Sn2HfTiO6 (P4/mmm)

This crystal was modelled from Pb2HfTiO6 (P4/mmm; itself made from PbTiO3 by substitution) by replacing Pb by Sn.

VASP relaxed the cell in PBEsol, with PBE PAW potentials (O, Ti_sv, Sn_d, Hf_pv), a 520 eV cutoff, Gaussian smearing of 0.02 eV. That geometry also served for the hybrid HSE06 (VASP). A copy was also relaxed with the machine-learned potential SevenNet-0.

Computing times, on virtual CPUs of a shared server
Method | k-points | One run
PBEsol (VASP) | 6×6×3 | 1.7 min on 1 CPU
HSE06 (VASP) | 3×3×2 | 4.7 min on 2 CPUs
SevenNet-0 | n/a | under 1 s on 1 CPU
One run is the wall time to compute the 10-atom cell from scratch, at fixed geometry with those k-points, plus any analysis of its bands, orbitals and charges, which differs between methods.

A machine-learned potential finds that this structure, once disturbed, distorts and gains at least 104 meV per atom.

The crystal is tetragonal (P4/mmm). Its primitive cell in POSCAR format:
Sn2HfTiO6
1.0
4.0203 0 0
0 4.0203 0
0 0 7.951
O Ti Hf Sn
6 1 1 2
Direct
0 0.5 0
0.5 0 0
0.5 0.5 0.7609
0 0.5 0.5
0.5 0 0.5
0.5 0.5 0.2391
0.5 0.5 0
0.5 0.5 0.5
0 0 0.7635
0 0 0.2365

Hf has 6 O at 2.01 to 2.07 Å; Ti has 6 O at 1.90 to 2.01 Å.

Property | PBEsol | HSE06 | SevenNet-0
Band gap (eV) | 1.09 | 2.15 | n/a
Formation energy (eV/atom) | −2.408 | n/a | −2.325
Volume per atom (Å³) | 12.85 | n/a | 13.33
Harmonic-mean hole mass (m_e) | 0.33 | n/a | n/a
Highest TO phonon at Γ (cm⁻¹) | 768 | n/a | 733

In PBEsol the gap is direct; the valence edge is mainly O p and Sn s; the conduction edge is mainly Ti d.

At 0 K, PBEsol finds it unstable, with imaginary vibration at the zone centre (down to 207i cm⁻¹).